Relaxed structures: VCo2Ga

The amount of Ir in VCo2Ga was varied, by putting it in place of one Co atom in cells of 32, 16 and 8 atoms. In each cell the atoms and the lattice relaxed.

VCo2Ga (Fm-3m), spin-polarized, relaxed in r2SCAN (our DFT code):
{"group": "Fm-3m", "cell": {"a": 5.718}, "sites": [["Co", "8c", 0.25, 0.25, 0.25], ["Ga", "4b", 0, 0, 0.5], ["V", "4a", 0, 0, 0]]}

VCo2Ga (Fm-3m), spin-polarized, relaxed in optB86b-vdW (VASP):
{"group": "Fm-3m", "cell": {"a": 5.715}, "sites": [["Co", "8c", 0.25, 0.25, 0.25], ["Ga", "4b", 0, 0, 0.5], ["V", "4a", 0, 0, 0]]}

VCo2Ga (Fm-3m), spin-polarized, relaxed in OFR2 (VASP):
{"group": "Fm-3m", "cell": {"a": 5.683}, "sites": [["Co", "8c", 0.25, 0.25, 0.25], ["Ga", "4b", 0, 0, 0.5], ["V", "4a", 0, 0, 0]]}

Ir substituting for Co in VCo2Ga (Fm-3m), 6.25% Ir, spin-polarized, relaxed in r2SCAN (our DFT code):
{"group": "F-43m", "cell": {"a": 11.494}, "sites": [["Co", "4b", 0, 0, 0.5], ["Co", "4c", 0.25, 0.25, 0.25], ["Co", "4d", 0.25, 0.25, 0.75], ["Co", "24f", 0, 0, 0.2494], ["Co", "24g", 0.0007, 0.25, 0.25], ["Ga", "16e", 0.1244, 0.1244, 0.3756], ["Ga", "16e", 0.1286, 0.1286, 0.8714], ["Ir", "4a", 0, 0, 0], ["V", "16e", 0.1246, 0.1246, 0.6246], ["V", "16e", 0.1275, 0.1275, 0.1275]]}

Ir substituting for Co in VCo2Ga (Fm-3m), 6.25% Ir, spin-polarized, relaxed in PBEsol (our DFT code):
{"group": "F-43m", "cell": {"a": 11.423}, "sites": [["Co", "4b", 0, 0, 0.5], ["Co", "4c", 0.25, 0.25, 0.25], ["Co", "4d", 0.25, 0.25, 0.75], ["Co", "24f", 0, 0, 0.2491], ["Co", "24g", 0.0008, 0.25, 0.25], ["Ga", "16e", 0.1243, 0.1243, 0.3757], ["Ga", "16e", 0.1288, 0.1288, 0.8712], ["Ir", "4a", 0, 0, 0], ["V", "16e", 0.1245, 0.1245, 0.6245], ["V", "16e", 0.1277, 0.1277, 0.1277]]}

Ir substituting for Co in VCo2Ga (Fm-3m), 12.5% Ir, spin-polarized, relaxed in r2SCAN (our DFT code):
{"group": "P-43m", "cell": {"a": 5.775}, "sites": [["Co", "1b", 0.5, 0.5, 0.5], ["Co", "3c", 0, 0.5, 0.5], ["Co", "3d", 0, 0, 0.5], ["Ga", "4e", 0.2562, 0.2562, 0.7438], ["Ir", "1a", 0, 0, 0], ["V", "4e", 0.2541, 0.2541, 0.2541]]}

Ir substituting for Co in VCo2Ga (Fm-3m), 12.5% Ir, spin-polarized, relaxed in PBEsol (our DFT code):
{"group": "P-43m", "cell": {"a": 5.739}, "sites": [["Co", "1b", 0.5, 0.5, 0.5], ["Co", "3c", 0, 0.5, 0.5], ["Co", "3d", 0, 0, 0.5], ["Ga", "4e", 0.2564, 0.2564, 0.7436], ["Ir", "1a", 0, 0, 0], ["V", "4e", 0.2542, 0.2542, 0.2542]]}

Ir substituting for Co in VCo2Ga (Fm-3m), 25% Ir, spin-polarized, relaxed in r2SCAN (our DFT code):
8
Lattice="0 -2.9074 -2.9074 0 -2.9074 2.9074 -5.8585 0 0" pbc="T T T"
Ir -4.394 -1.454 -1.454
Co -1.465 -1.454 -1.454
V -2.887 -2.907 0
Ga -0.082 -2.907 0
Ga -2.847 0 0
V -0.042 0 0
Co -4.394 -1.454 1.454
Co -1.465 -1.454 1.454

Ir substituting for Co in VCo2Ga (Fm-3m), 25% Ir, spin-polarized, relaxed in PBEsol (our DFT code):
8
Lattice="0 -2.8865 -2.8865 0 -2.8865 2.8865 -5.8294 0 0" pbc="T T T"
Ir -4.372 -1.443 -1.443
Co -1.457 -1.443 -1.443
V -2.873 -2.887 0
Ga -0.086 -2.887 0
Ga -2.829 0 0
V -0.042 0 0
Co -4.372 -1.443 1.443
Co -1.457 -1.443 1.443

Ir substituting for Co in VCo2Ga (Fm-3m), 25% Ir, spin-polarized, relaxed in optB86b-vdW (VASP):
8
Lattice="0 -2.9041 -2.9041 0 -2.9041 2.9041 -5.8618 0 0" pbc="T T T"
Ir -4.396 -1.452 -1.452
Co -1.465 -1.452 -1.452
V -2.889 -2.904 0
Ga -0.088 -2.904 0
Ga -2.843 0 0
V -0.042 0 0
Co -4.396 -1.452 1.452
Co -1.465 -1.452 1.452

Ir substituting for Co in VCo2Ga (Fm-3m), 25% Ir, spin-polarized, relaxed in OFR2 (VASP):
8
Lattice="0 -2.8898 -2.8898 0 -2.8898 2.8898 -5.8296 0 0" pbc="T T T"
Ir -4.372 -1.445 -1.445
Co -1.457 -1.445 -1.445
V -2.871 -2.89 0
Ga -0.086 -2.89 0
Ga -2.829 0 0
V -0.044 0 0
Co -4.372 -1.445 1.445
Co -1.457 -1.445 1.445

Ir substituting for Co in VCo2Ga (Fm-3m), 25% Ir, spin-polarized, relaxed in HSE06 (our DFT code):
8
Lattice="0 -2.9214 -2.9214 0 -2.9214 2.9214 -5.8767 0 0" pbc="T T T"
Ir -4.408 -1.461 -1.461
Co -1.469 -1.461 -1.461
V -2.894 -2.921 0
Ga -0.071 -2.921 0
Ga -2.868 0 0
V -0.045 0 0
Co -4.408 -1.461 1.461
Co -1.469 -1.461 1.461
